Relaxed structures: Ca3Mg3In8

One point defect at a time was put into Ca3Mg3In8: Mg vacancy (next to 6 In and 2 Mg); Mg-on-Ca antisite (17-fold site); O interstitial. The perfect cell has 28 atoms. Its lattice was held, and the atoms relaxed.

A neutral Mg vacancy (next to 6 In and 2 Mg) in Ca3Mg3In8 (C2/m), 28-atom cell, relaxed in r2SCAN:
27
Lattice="-2.3735 5.4227 7.0309 -2.3735 -5.4227 7.0309 9.4942 0 0" pbc="T T T"
In 7.133 -1.417 2.165
In 2.367 1.358 2.16
In 7.134 1.451 2.168
Ca 4.724 -0.017 4.11
Ca 0.014 0.051 4.163
In 2.347 -2.265 4.927
In 7.137 -2.296 5.049
In 2.371 2.314 5.06
In 7.112 2.31 5.075
In -0.002 3.895 5.283
Ca 2.445 -5.347 7.033
Ca 7.049 -5.347 7.029
Mg 0 -2.051 7.031
Mg 4.747 -1.938 7.031
Mg -2.264 0.034 7.049
Mg 2.264 0.034 7.013
Mg 4.747 1.933 7.031
In 0.002 3.895 8.779
In 2.357 -2.296 9.013
In -2.371 2.314 9.001
In 2.382 2.31 8.987
In -2.347 -2.265 9.135
Ca -0.014 0.051 9.898
Ca 4.77 -0.017 9.952
In 2.362 -1.417 11.897
In -2.367 1.358 11.902
In 2.36 1.451 11.893

A neutral Mg vacancy (next to 6 In and 2 Mg) in Ca3Mg3In8 (C2/m), 28-atom cell, relaxed in PBEsol:
27
Lattice="-2.3691 5.3759 6.9296 -2.3691 -5.3759 6.9296 9.4761 0 -0.0002" pbc="T T T"
In 7.119 -1.399 2.075
In 2.364 1.322 2.116
In 7.122 1.463 2.093
Ca 4.726 -0.027 3.998
Ca 0 0.042 4.06
In 2.332 -2.232 4.82
In 7.131 -2.266 4.957
In 2.373 2.293 4.967
In 7.087 2.282 4.984
In -0.007 3.827 5.281
Ca 2.432 -5.28 6.93
Ca 7.044 -5.28 6.929
Mg 0 -2.04 6.93
Mg 4.738 -1.819 6.93
Mg 2.189 0.049 6.907
Mg 4.738 1.815 6.93
Mg -2.189 0.049 6.952
In 0.007 3.827 8.578
In 2.345 -2.266 8.902
In -2.373 2.293 8.892
In 2.389 2.282 8.875
In -2.332 -2.232 9.04
Ca -0.001 0.042 9.799
Ca 4.75 -0.027 9.861
In -2.364 1.322 11.744
In 2.357 -1.399 11.784
In 2.354 1.463 11.766

A neutral Mg-on-Ca antisite (17-fold site) in Ca3Mg3In8 (C2/m), 28-atom cell, relaxed in r2SCAN:
28
Lattice="-2.3735 5.4227 7.0309 -2.3735 -5.4227 7.0309 9.4942 0 0" pbc="T T T"
Ca 0.003 0 0.017
Ca 4.741 0 0.025
In 2.427 -1.425 2.174
In 7.072 -1.428 2.163
In 2.427 1.425 2.174
In 7.072 1.428 2.163
Ca -0.018 0 4.118
Mg 4.812 0 4.24
In 2.393 -2.268 5.018
In 7.091 -2.267 5.036
In 2.393 2.268 5.018
In 7.091 2.267 5.036
Mg 0 -1.995 7.024
Mg 4.744 -1.924 6.997
Mg -2.351 0 7.029
Mg 2.353 0 6.979
Mg 4.744 1.924 6.997
Mg 0 1.995 7.024
In -2.382 -2.298 9.005
In 2.384 -2.234 9.009
In 2.384 2.234 9.009
In -2.382 2.298 9.005
Ca -0.004 0 9.931
Ca 4.746 0 9.938
In -2.381 -1.424 11.906
In 2.368 -1.417 11.93
In -2.381 1.424 11.906
In 2.368 1.417 11.93

A neutral Mg-on-Ca antisite (17-fold site) in Ca3Mg3In8 (C2/m), 28-atom cell, relaxed in PBEsol:
28
Lattice="-2.3691 5.3759 6.9296 -2.3691 -5.3759 6.9296 9.4761 0 -0.0002" pbc="T T T"
Ca 0.03 0 0.022
Ca 4.71 0 0.028
In 2.415 -1.414 2.14
In 7.077 -1.423 2.061
In 2.415 1.414 2.14
In 7.077 1.423 2.061
Ca -0.024 0 4.04
Mg 4.798 0 4.039
In 7.078 -2.239 4.934
In 7.078 2.239 4.934
In 2.38 -2.259 4.956
In 2.38 2.259 4.956
Mg -0.003 -1.965 6.932
Mg 4.735 -1.807 6.886
Mg -2.306 0 6.925
Mg 2.304 0 6.9
Mg 4.735 1.807 6.886
Mg -0.003 1.965 6.932
In -2.376 -2.269 8.883
In 2.383 -2.222 8.914
In 2.383 2.222 8.914
In -2.376 2.269 8.883
Ca 0.007 0 9.825
Ca 4.725 0 9.829
In -2.383 -1.41 11.752
In 2.366 -1.409 11.82
In -2.383 1.41 11.752
In 2.366 1.409 11.82

A neutral O interstitial in Ca3Mg3In8 (C2/m), 28-atom cell, relaxed in r2SCAN:
29
Lattice="-2.3735 5.4227 7.0309 -2.3735 -5.4227 7.0309 9.4942 0 0" pbc="T T T"
In 2.386 -1.502 2.113
In 2.386 1.37 2.113
In 7.112 -1.492 2.192
In 7.112 1.36 2.192
Ca 0.029 -0.066 4.103
Ca 4.729 -0.066 4.3
In 2.348 -2.378 5.037
In 2.348 2.246 5.037
In 7.144 -2.384 5.06
In 7.144 2.252 5.06
O 4.748 -0.066 6.889
Mg 4.747 -2.105 7.031
Mg 0.001 -1.905 7.034
Mg 2.594 -0.066 7.012
Mg 6.9 -0.066 7.011
Mg 0.001 1.773 7.034
Mg 4.747 1.973 7.031
Ca 2.402 5.357 7.05
Ca 7.092 5.357 7.033
In -2.364 -2.363 9.019
In 2.366 -2.353 8.999
In -2.364 2.231 9.019
In 2.366 2.221 8.999
Ca 4.772 -0.066 9.887
Ca -0.033 -0.066 9.962
In 2.372 -1.492 11.882
In 2.372 1.36 11.882
In -2.377 -1.492 11.959
In -2.377 1.36 11.959

A neutral O interstitial in Ca3Mg3In8 (C2/m), 28-atom cell, relaxed in PBEsol:
29
Lattice="-2.3691 5.3759 6.9296 -2.3691 -5.3759 6.9296 9.4761 0 -0.0002" pbc="T T T"
In 2.381 -1.49 2.037
In 2.381 1.36 2.037
In 7.097 -1.48 2.166
In 7.097 1.35 2.166
Ca 0.041 -0.065 4.011
Ca 4.716 -0.065 4.22
In 2.34 -2.359 4.941
In 2.34 2.228 4.941
In 7.134 -2.376 4.992
In 7.134 2.245 4.992
O 4.739 -0.065 6.755
Mg 4.738 -2.1 6.932
Mg 0 -1.828 6.933
Mg 2.593 -0.065 6.899
Mg 6.884 -0.065 6.912
Mg 0 1.697 6.933
Mg 4.738 1.969 6.932
Ca 7.058 5.311 6.933
Ca 2.417 5.311 6.951
In -2.359 -2.341 8.913
In 2.358 -2.336 8.867
In -2.359 2.21 8.913
In 2.358 2.205 8.867
Ca 4.768 -0.065 9.77
Ca -0.045 -0.065 9.854
In 2.366 -1.48 11.709
In 2.366 1.349 11.709
In -2.371 -1.479 11.834
In -2.371 1.348 11.834
